Tetragonal LiN3 from first principles

LiN3 was built from KN3 (I4/mcm) by replacing K by Li.

Method
Our DFT code relaxed the cell in r2SCAN, with our DFT code's soft PAW datasets, plane waves to 500 eV, Gaussian smearing of 0.02 eV. That geometry also served for the hybrid HSE06 (VASP). A copy was also relaxed with PBEsol (our DFT code).

Computing times, on virtual CPUs of a shared AMD EPYC server
Method | k-points | One run
r2SCAN (our DFT code) | 6×6×6 | 16 s on 1 CPU
PBEsol (our DFT code) | 6×6×6 | 8.9 s on 1 CPU
DD-RSH-CAM (VASP) | 3×3×3 | not given
HSE06 (VASP) | 3×3×3 | not given
RPA@r2SCAN (VASP) | n/a | not given
HSE06+BSE (VASP) | 7×7×7 | not given
One run is the wall time to compute the 8-atom cell from scratch, at fixed geometry with those k-points, plus any analysis of its bands, orbitals and charges, which differs between methods. One run of DD-RSH-CAM (VASP) leaves out the run for its permittivity. Semilocal runs correct the energies, forces and stresses of HSE06 (VASP) for a coarse k-mesh, and a single run's time leaves them out. The time of a method with +BSE in its name includes its semilocal bands and screening, but not the run whose gap it borrows. The RPA's time for a cell covers about twenty starts of its program, on the primitive cell and several k-meshes, which count as one run.

A machine-learned potential finds that this structure, once disturbed, distorts and gains at least 109 meV per atom. The HSE06 k-mesh is coarse, which can put its gap about 0.05 eV off.

Properties
Property | r2SCAN | HSE06 | PBEsol
Band gap (eV) | 3.90 | 4.74 | 3.42
Formation energy (eV/atom) | −0.056 | n/a | −0.105
Volume per atom (Å³) | 10.53 | n/a | 10.32
Harmonic-mean electron mass (m_e) | 1.010 | 0.950 | 1.004
Harmonic-mean hole mass (m_e) | 1.29 | 1.21 | 1.28
Long-wavelength refractive index | 1.78 | n/a | 1.85

In r2SCAN the gap is direct; the valence edge is mainly N p; the conduction edge is mainly N p. Local-orbital LDA in the program SIESTA disagrees on the formation energy, giving −0.454 eV/atom. RPA@r2SCAN in the program VASP disagrees on the formation energy, giving 0.115 eV/atom. Excitons were added by the Bethe-Salpeter equation (HSE06+BSE, in VASP), on PBEsol bands moved rigidly to the gap of HSE06. In tests, such excitons' binding energies lay up to 35% above those of published calculations. The ions are held still. In a polar crystal their screening weakens the real binding, at times severalfold if it is well under 1 eV. The equation's k-mesh and limited bands can put its refractive index 5% off, or 10% near the absorption edge. HSE06's gap is often 1 to 3 eV too narrow in a wide-gap crystal, and about 1 eV in a thin film, which puts the excitons too low by as much, and an index up to 15% too high. In HSE06+BSE, the lowest direct exciton's binding energy is 1.56 eV and the mean refractive index at 589 nm is 1.98. The binding energy counts from the smallest direct gap, and that exciton is dark or weak. The cohesive energies that follow leave out zero-point motion and spin-orbit coupling. Auxiliary-field quantum Monte Carlo (AFQMC, in our DFT code with VASP) gives a cohesive energy of 4.00 ± 0.05 eV/atom at the r2SCAN geometry, while PBEsol gives 4.59, r2SCAN gives 4.04, Hartree-Fock gives 1.54 and the RPA on Hartree-Fock's orbitals gives 3.44.

Experiment
A sample of this composition has been made, with a cell that fits C2/m (quoted by Ramesh Babu and Vaitheeswaran, 2013).

Stability
At 0 K, r2SCAN finds it unstable, with imaginary vibration at the zone centre (down to 123i cm⁻¹). The RPA's numerical error is about 5 meV per atom in a crystal with a clear gap and 15 in one without, or at times three times that, so it doesn't resolve smaller differences. In RPA@r2SCAN (VASP), at the r2SCAN geometry, this crystal's formation energy from the elements is 0.115 eV/atom.

Structure
{"space_group": "I4/mcm (No. 140)", "abc_angstrom": [5.435, 5.435, 5.702], "angles": [90, 90, 90], "sites": [["N", "4d", 0, 0.5, 0], ["N", "8h", 0.1522, 0.3478, 0], ["Li", "4a", 0, 0, 0.25]]}